Relaxed structures: ZnGa5O8

One point defect at a time was put into ZnGa5O8: O vacancy (next to 4 Ga); Ga vacancy (4-fold site); Ga vacancy (6-fold site). The perfect cell has 28 atoms. Its lattice was held, and the atoms relaxed.

A neutral O vacancy (next to 4 Ga) in ZnGa5O8 (I-4m2), 28-atom cell, relaxed in r2SCAN:
27
Lattice="-4.2024 0 4.2024 -4.2024 0 -4.2024 0 -8.4048 0" pbc="T T T"
O -3.354 -3.296 -3.292
O -5.172 -5.229 -3.136
O -3.052 -7.266 -3.047
Ga -5.268 -3.204 -3.045
Ga -6.247 -6.358 -2.096
Ga -2.013 -2.154 -1.937
O -3.035 -5.334 -1.175
Ga -3.105 -7.311 -1.057
O -5.424 -3.041 -1.12
O -5.166 -7.415 -0.99
Ga -5.301 -1.053 -1.046
O -7.257 -5.337 -0.946
O -3.318 -0.846 -0.934
Zn -4.218 -4.196 -0.057
Zn -0.018 -0.004 -0.013
O -5.148 -0.855 0.91
O -3.182 -7.383 0.989
Ga -7.331 -5.282 1.033
Ga -3.161 -1.063 1.028
Ga -5.252 -7.326 1.077
O -5.331 -5.365 1.099
O -3.034 -3.07 1.089
O -1.171 -1.166 1.146
O -3.101 -1.163 3.015
O -5.33 -7.197 3.054
Ga -5.192 -5.09 3.088
Ga -3.319 -3.223 3.123

A neutral O vacancy (next to 4 Ga) in ZnGa5O8 (I-4m2), 28-atom cell, relaxed in PBEsol (doubtful: it relaxed to a cell whose proportions differ from the given one's by over 8%):
27
Lattice="-4.209 0 4.2082 -4.209 0 -4.2082 0 -8.418 0" pbc="T T T"
O -3.335 -3.291 -3.286
O -5.185 -5.236 -3.159
O -3.06 -7.274 -3.057
Ga -5.273 -3.195 -3.084
Ga -6.268 -6.362 -2.097
Ga -1.994 -2.192 -1.926
O -3.051 -5.343 -1.168
Ga -3.117 -7.33 -1.06
O -5.425 -3.05 -1.136
O -5.177 -7.428 -0.986
O -7.308 -5.316 -0.963
Ga -5.3 -1.057 -1.05
O -3.312 -0.863 -0.942
Zn -4.229 -4.2 -0.053
Zn -0.016 -0.001 -0.013
O -5.159 -0.875 0.921
O -3.196 -7.399 0.99
Ga -7.344 -5.284 1.042
Ga -3.167 -1.061 1.03
Ga -5.263 -7.343 1.078
O -5.343 -5.364 1.108
O -3.051 -3.071 1.093
O -1.169 -1.162 1.139
O -3.098 -1.156 3.026
O -5.341 -7.214 3.062
Ga -5.213 -5.127 3.114
Ga -3.284 -3.206 3.134

A neutral Ga vacancy (4-fold site) in ZnGa5O8 (I-4m2), 28-atom cell, relaxed in r2SCAN:
{"group": "P-4m2", "cell": {"a": 5.943, "c": 8.405}, "sites": [["Ga", "1b", 0.5, 0.5, 0], ["Ga", "4j", 0, 0.2472, 0.8762], ["Ga", "4k", 0.2496, 0.5, 0.6237], ["O", "4j", 0, 0.2279, 0.1119], ["O", "4j", 0, 0.2905, 0.6507], ["O", "4k", 0.2387, 0.5, 0.8752], ["O", "4k", 0.2763, 0.5, 0.3858], ["Zn", "2g", 0, 0.5, 0.2546]]}

A neutral Ga vacancy (4-fold site) in ZnGa5O8 (I-4m2), 28-atom cell, relaxed in PBEsol (doubtful: it relaxed to a cell whose proportions differ from the given one's by over 8%):
{"group": "C222", "cell": {"a": 8.416, "b": 8.418, "c": 8.418}, "sites": [["Ga", "2b", 0, 0.5, 0], ["Ga", "8l", 0.1237, 0.1237, 0.1238], ["Ga", "8l", 0.1252, 0.3748, 0.3761], ["O", "8l", 0.1122, 0.3878, 0.6144], ["O", "8l", 0.1143, 0.1143, 0.8879], ["O", "8l", 0.1306, 0.3694, 0.125], ["O", "8l", 0.145, 0.145, 0.3495], ["Zn", "4k", 0.25, 0.25, 0.7458]]}

A neutral Ga vacancy (6-fold site) in ZnGa5O8 (I-4m2), 28-atom cell, relaxed in r2SCAN:
27
Lattice="-4.2024 0 4.2024 -4.2024 0 -4.2024 0 -8.4048 0" pbc="T T T"
O -3.263 -2.998 -3.263
Ga -5.204 -3.198 -3.106
O -3.014 -7.493 -3.014
O -5.363 -1.144 -3.035
Ga -2.119 -2.087 -2.118
O -7.238 -1.144 -1.16
Ga -3.165 -7.272 -1.135
O -1.146 -7.288 -1.145
O -5.32 -3.064 -1.118
Ga -5.269 -1.066 -1.067
O -5.216 -7.401 -1.013
O -3.003 -5.379 -0.989
Ga -1.046 -5.282 -1.045
Ga -7.309 -3.198 -1.001
O -0.993 -3.185 -0.993
O -3.234 -0.999 -0.958
Zn -4.16 -4.217 0.041
Zn -0.001 -0.014 -0.001
O -1.143 -5.148 0.941
O -3.24 -7.467 0.963
Ga -5.337 -7.273 1.038
O -5.16 -0.999 0.968
Ga -3.13 -1.071 1.072
O -5.189 -5.379 1.199
O -3.029 -3.021 1.174
Ga -2.164 -6.264 2.038
O -3.262 -5.148 3.06

A neutral Ga vacancy (6-fold site) in ZnGa5O8 (I-4m2), 28-atom cell, relaxed in PBEsol (doubtful: it relaxed to a cell whose proportions differ from the given one's by over 8%):
27
Lattice="-4.209 0 4.2082 -4.209 0 -4.2082 0 -8.418 0" pbc="T T T"
O -3.266 -3.009 -3.265
Ga -5.212 -3.202 -3.109
O -3.021 -7.507 -3.021
O -5.369 -1.146 -3.043
Ga -2.123 -2.088 -2.122
O -7.253 -1.146 -1.159
Ga -3.171 -7.283 -1.137
O -1.146 -7.302 -1.145
O -5.324 -3.072 -1.115
Ga -5.278 -1.066 -1.069
O -5.227 -7.412 -1.017
O -3.009 -5.385 -0.989
Ga -1.05 -5.289 -1.049
Ga -7.319 -3.202 -1.003
O -0.993 -3.191 -0.993
O -3.24 -0.998 -0.959
Zn -4.163 -4.227 0.045
Zn -0.001 -0.015 -0.001
O -1.137 -5.157 0.942
O -3.248 -7.48 0.961
Ga -5.346 -7.283 1.038
O -5.168 -0.998 0.969
Ga -3.136 -1.073 1.073
O -5.197 -5.385 1.2
O -3.034 -3.03 1.175
Ga -2.173 -6.27 2.036
O -3.267 -5.157 3.071
